Relaxed structures: AgTaS3

In AgTaS3, one S atom in 18 (4-fold site) was replaced by P or As. All runs used one cell of 30 atoms, in which the atoms and the lattice relaxed.

P substituting for S (4-fold site) in AgTaS3 (Cmcm), 1 in 18, relaxed in PBEsol (VASP):
{"group": "Amm2", "cell": {"a": 7.683, "b": 9.939, "c": 14.015}, "sites": [["Ag", "4c", 0.2544, 0, 0.3348], ["Ag", "8f", 0.251, 0.1721, 0.8335], ["P", "2b", 0.5, 0, 0.2324], ["S", "2a", 0, 0, 0.4368], ["S", "4c", 0.1815, 0, 0.6622], ["S", "4c", 0.3178, 0, 0.0026], ["S", "4d", 0, 0.1679, 0.9352], ["S", "4e", 0.5, 0.1685, 0.7305], ["S", "8f", 0.1838, 0.1633, 0.162], ["S", "8f", 0.317, 0.1657, 0.5055], ["Ta", "2a", 0, 0, 0.0692], ["Ta", "2b", 0.5, 0, 0.5971], ["Ta", "4d", 0, 0.1672, 0.5714], ["Ta", "4e", 0.5, 0.1654, 0.0937]]}

As substituting for S (4-fold site) in AgTaS3 (Cmcm), 1 in 18, relaxed in PBEsol (VASP):
{"group": "Amm2", "cell": {"a": 7.69, "b": 9.932, "c": 14.14}, "sites": [["Ag", "4c", 0.2416, 0, 0.336], ["Ag", "8f", 0.2504, 0.1752, 0.833], ["As", "2b", 0.5, 0, 0.236], ["S", "2a", 0, 0, 0.441], ["S", "4c", 0.1814, 0, 0.6623], ["S", "4c", 0.3182, 0, 0.0022], ["S", "4d", 0, 0.169, 0.9353], ["S", "4e", 0.5, 0.1694, 0.73], ["S", "8f", 0.1844, 0.1625, 0.1605], ["S", "8f", 0.3168, 0.165, 0.5061], ["Ta", "2a", 0, 0, 0.0677], ["Ta", "2b", 0.5, 0, 0.5978], ["Ta", "4d", 0, 0.1678, 0.5721], ["Ta", "4e", 0.5, 0.167, 0.0917]]}
